Relaxed structures: SiGe

Biaxial strain was applied to SiGe in the (100) plane. Positive strain is tensile. Indices refer to the conventional cell of the ordered crystal (Imm2). On the cubic axes of the simpler crystal in which Si and Ge aren't told apart, (100) is of the type {110}. The atoms and the rest of the lattice relaxed, so that the only stress is the imposed one.

SiGe (Imm2), -0.75% biaxial strain in the (100) plane, relaxed in PBEsol (GPAW):
{"group": "Imm2", "cell": {"a": 3.954, "b": 11.685, "c": 5.507}, "sites": [["Ge", "2a", 0, 0, 0.5084], ["Ge", "4d", 0, 0.1687, 0.2451], ["Si", "2b", 0, 0.5, 0.2563], ["Si", "4d", 0, 0.3355, 0.4975]]}

SiGe (Imm2), -1.5% biaxial strain in the (100) plane, relaxed in PBEsol (GPAW):
{"group": "Imm2", "cell": {"a": 3.97, "b": 11.597, "c": 5.465}, "sites": [["Ge", "2b", 0, 0.5, 0.5094], ["Ge", "4d", 0, 0.3313, 0.2442], ["Si", "2a", 0, 0, 0.2554], ["Si", "4d", 0, 0.1646, 0.4984]]}

SiGe (Imm2), -2.25% biaxial strain in the (100) plane, relaxed in PBEsol (GPAW):
{"group": "Imm2", "cell": {"a": 3.988, "b": 11.508, "c": 5.424}, "sites": [["Ge", "2a", 0, 0, 0.5105], ["Ge", "4d", 0, 0.1686, 0.2432], ["Si", "2b", 0, 0.5, 0.2545], ["Si", "4d", 0, 0.3354, 0.4993]]}

SiGe (Imm2), -2.25% biaxial strain in the (100) plane, other dimensions held, relaxed in PBEsol (GPAW):
{"group": "Cm", "cell": {"a": 6.703, "b": 11.508, "c": 3.94, "beta": 125.99}, "sites": [["Ge", "2a", 0.0094, 0.5, 0.5094], ["Ge", "4b", 0.2442, 0.1687, 0.2441], ["Si", "2a", 0.2552, 0.5, 0.2552], ["Si", "4b", 0.4986, 0.3354, 0.4986]]}
